Relaxed structures: Ge4SSe3

One point defect at a time was put into Ge4SSe3: Se-on-S antisite; Ge vacancy (site 2 of 4); Ge vacancy (site 4 of 4). The perfect cell has 32 atoms. Its lattice was held, and the atoms relaxed.

Ge4SSe3 (Pc), relaxed in r2SCAN+rVV10:
{"group": "Pc", "cell": {"a": 5.885, "b": 10.86, "c": 5.882, "beta": 100.84}, "sites": [["Ge", "2a", 0.1817, 0.3736, 0.5678], ["Ge", "2a", 0.3048, 0.1271, 0.9311], ["Ge", "2a", 0.6814, 0.3728, 0.068], ["Ge", "2a", 0.824, 0.1208, 0.441], ["S", "2a", 0.8872, 0.0946, 0.8601], ["Se", "2a", 0.1191, 0.396, 0.129], ["Se", "2a", 0.382, 0.1006, 0.3725], ["Se", "2a", 0.6198, 0.3974, 0.6305]]}

Ge4SSe3 (Pc), relaxed in rVV10:
{"group": "Pc", "cell": {"a": 5.959, "b": 11.108, "c": 5.956, "beta": 98.69}, "sites": [["Ge", "2a", 0.1852, 0.3747, 0.564], ["Ge", "2a", 0.3005, 0.1257, 0.9339], ["Ge", "2a", 0.6847, 0.373, 0.0638], ["Ge", "2a", 0.8214, 0.1192, 0.446], ["S", "2a", 0.879, 0.0971, 0.869], ["Se", "2a", 0.1272, 0.3937, 0.1206], ["Se", "2a", 0.3739, 0.1036, 0.3813], ["Se", "2a", 0.6281, 0.3957, 0.6214]]}

A neutral Se-on-S antisite in Ge4SSe3 (Pc), 32-atom cell, relaxed in r2SCAN+rVV10:
32
Lattice="-4.7272 0 -5.819 7.0421 0 -5.7148 0 -10.86 0" pbc="T T T"
Se 2.862 -6.559 -10.779
S 1.231 -1.012 -9.463
Ge 0.771 -9.524 -9.01
Ge 3.604 -1.369 -9.036
Ge -0.219 -4.057 -8.272
Ge 2.723 -6.805 -8.247
Se -0.649 -6.557 -7.918
Se 5.229 -6.551 -7.861
Se 2.288 -4.304 -7.898
S 0.661 -9.824 -6.591
Se -2.32 -1.087 -6.545
Se 3.556 -1.093 -6.486
Ge -2.857 -9.468 -6.197
Ge 3.034 -9.479 -6.153
Ge 0.197 -1.309 -6.201
Ge 6.077 -1.296 -6.06
Ge -0.794 -6.828 -5.392
Ge -3.734 -4.062 -5.419
Ge 2.149 -4.059 -5.366
Ge 5.085 -6.814 -5.334
Se 1.709 -6.561 -5.015
Se -1.231 -4.336 -5.037
Se 4.653 -4.318 -4.98
Se 0.034 -1.098 -3.666
Se 2.977 -9.767 -3.605
Se -2.934 -9.749 -3.647
Ge 2.532 -1.387 -3.254
Ge -0.424 -9.487 -3.199
Ge 1.572 -6.817 -2.483
Ge -1.37 -4.057 -2.511
Se 1.135 -4.32 -2.13
S -0.511 -9.808 -0.786

A neutral Se-on-S antisite in Ge4SSe3 (Pc), 32-atom cell, relaxed in rVV10:
32
Lattice="-4.8945 0 -6.0259 7.0186 0 -5.6962 0 -11.1076 0" pbc="T T T"
S 1.005 -1.058 -9.579
Se 3.924 -9.938 -9.424
Ge 0.584 -9.755 -9.148
Ge 3.447 -1.382 -9.131
Ge -0.351 -4.153 -8.468
Ge 2.625 -6.947 -8.383
Se -0.748 -6.724 -8.141
Se 2.225 -4.374 -8.062
S 0.482 -10.02 -6.659
Se -2.531 -1.144 -6.671
Se 3.417 -1.147 -6.5
Ge -3.036 -9.699 -6.361
Ge 0.06 -1.32 -6.301
Ge 2.921 -9.708 -6.201
Ge 6.011 -1.304 -6.039
Ge -3.854 -4.166 -5.621
Ge -0.88 -6.98 -5.54
Ge 2.099 -4.164 -5.454
Ge 5.071 -6.965 -5.367
Se -4.267 -6.734 -5.293
Se -1.28 -4.418 -5.213
Se 1.694 -6.738 -5.131
Se 4.677 -4.396 -5.045
Se -0.095 -1.157 -3.689
Se 2.881 -9.958 -3.57
Ge 2.478 -1.403 -3.254
Ge -0.51 -9.72 -3.244
Ge -1.41 -4.162 -2.61
Ge 1.57 -6.96 -2.524
Se -1.817 -6.729 -2.274
Se 1.166 -4.394 -2.2
S -0.59 -10.003 -0.762

A neutral Ge vacancy (site 2 of 4) in Ge4SSe3 (Pc), 32-atom cell, relaxed in r2SCAN+rVV10:
31
Lattice="-4.7272 0 -5.819 7.0421 0 -5.7148 0 -10.86 0" pbc="T T T"
Se 2.813 -6 -10.74
S 1.235 -1.045 -9.46
Ge 0.807 -9.556 -9.026
Ge 3.613 -1.395 -9.044
Ge 2.773 -6.724 -8.36
Ge -0.328 -4.175 -8.191
Se -0.685 -6.664 -7.895
Se 2.139 -4.281 -7.633
S 0.7 -9.832 -6.607
Se -2.327 -1.085 -6.536
Se 3.568 -1.132 -6.495
Ge -2.857 -9.49 -6.205
Ge 3.099 -9.517 -6.195
Ge 0.204 -1.279 -6.143
Ge 6.086 -1.34 -6.062
Ge -0.939 -6.792 -5.358
Ge 5.204 -6.732 -5.364
Se -0.875 -4.259 -5.194
Ge 1.809 -4.521 -5.094
Se 1.61 -6.914 -4.941
Se 4.364 -4.297 -4.899
S 0.092 -0.996 -3.704
Se -2.925 -9.759 -3.649
Se 3.015 -9.772 -3.626
Ge 2.486 -1.348 -3.269
Ge -0.409 -9.541 -3.208
Ge -1.154 -3.928 -2.688
Se 1.357 -4.265 -2.454
Ge 1.505 -6.803 -2.355
Se -1.758 -6.395 -2.195
S -0.51 -9.841 -0.798

A neutral Ge vacancy (site 2 of 4) in Ge4SSe3 (Pc), 32-atom cell, relaxed in rVV10:
31
Lattice="-4.8945 0 -6.0259 7.0186 0 -5.6962 0 -11.1076 0" pbc="T T T"
S 0.994 -1.112 -9.564
Se 3.912 -9.95 -9.399
Ge 0.601 -9.796 -9.147
Ge 3.431 -1.427 -9.112
Ge 2.696 -6.888 -8.529
Ge -0.398 -4.231 -8.436
Se -0.757 -6.792 -8.137
Se 2.144 -4.353 -7.872
S 0.496 -10.019 -6.662
Se -2.588 -1.152 -6.621
S 6.397 -10.036 -6.454
Se 3.377 -1.227 -6.466
Ge -3.065 -9.727 -6.346
Ge 2.973 -9.784 -6.23
Ge 0.031 -1.291 -6.22
Ge 5.99 -1.364 -6.025
Ge -0.997 -6.925 -5.529
Ge 5.223 -6.904 -5.412
Se -4.266 -6.194 -5.301
Se -0.962 -4.329 -5.347
Ge 1.837 -4.595 -5.249
Se 1.626 -7.053 -5.081
Se 4.471 -4.379 -5.012
S -0.05 -1.059 -3.715
Se 2.901 -9.947 -3.566
Ge -0.512 -9.777 -3.239
Ge 2.403 -1.359 -3.236
Ge -1.212 -4.028 -2.775
Se 1.361 -4.325 -2.501
Ge 1.535 -6.925 -2.418
Se -1.746 -6.597 -2.336

A neutral Ge vacancy (site 4 of 4) in Ge4SSe3 (Pc), 32-atom cell, relaxed in r2SCAN+rVV10:
31
Lattice="-4.7272 0 -5.819 7.0421 0 -5.7148 0 -10.86 0" pbc="T T T"
Se 2.561 -6.585 -10.681
S 1.281 -1.018 -9.503
Ge 3.658 -1.358 -9.076
Ge 0.805 -9.574 -9.005
Se -0.432 -6.591 -8.221
Ge 2.612 -6.677 -8.148
Ge -0.278 -4.061 -8.139
Se 2.257 -4.182 -7.868
Se 5.079 -6.572 -7.585
S 0.663 -9.863 -6.592
Se -2.336 -1.113 -6.527
Se 3.593 -1.078 -6.527
Ge -2.826 -9.474 -6.226
Ge 3.035 -9.504 -6.193
Ge 0.19 -1.329 -6.115
Ge 6.13 -1.282 -6.119
Ge -3.629 -4.141 -5.427
Ge 2.012 -4.049 -5.326
Se 2.061 -6.584 -5.161
Ge 4.744 -6.333 -5.055
Se -1.294 -4.864 -4.98
Se 4.563 -3.941 -4.9
Se -2.893 -9.735 -3.671
S 0.064 -1.032 -3.694
Se 2.992 -9.799 -3.62
Ge -0.366 -9.528 -3.256
Ge 2.424 -1.395 -3.255
Ge 1.783 -6.92 -2.652
Ge -1.34 -4.135 -2.606
Se 1.17 -4.446 -2.16
S -0.47 -9.801 -0.84

A neutral Ge vacancy (site 4 of 4) in Ge4SSe3 (Pc), 32-atom cell, relaxed in rVV10:
31
Lattice="-4.8945 0 -6.0259 7.0186 0 -5.6962 0 -11.1076 0" pbc="T T T"
Se 2.512 -6.764 -10.938
S 1.046 -1.077 -9.607
Se 3.956 -9.919 -9.439
Ge 3.488 -1.373 -9.16
Ge 0.61 -9.811 -9.125
Se -0.577 -6.759 -8.401
Ge 2.566 -6.861 -8.329
Ge -0.395 -4.168 -8.346
Se 2.208 -4.294 -8.047
Se 5.108 -6.741 -7.749
S 0.459 -10.06 -6.639
Se -2.559 -1.169 -6.648
Se 3.438 -1.144 -6.528
Ge -3.023 -9.693 -6.379
Ge 2.905 -9.738 -6.234
Ge 0.044 -1.341 -6.196
Ge 6.059 -1.273 -6.091
Ge -3.727 -4.23 -5.631
Ge 1.973 -4.168 -5.435
Se 1.995 -6.761 -5.243
Se -1.301 -4.936 -5.188
Ge 4.789 -6.505 -5.136
Se 4.599 -4.049 -4.98
S -0.073 -1.083 -3.704
Se 2.896 -9.978 -3.582
Ge -0.464 -9.756 -3.285
Ge 2.358 -1.409 -3.254
Ge 1.747 -7.044 -2.666
Ge -1.373 -4.216 -2.728
Se 1.203 -4.474 -2.232
S -0.576 -9.978 -0.794
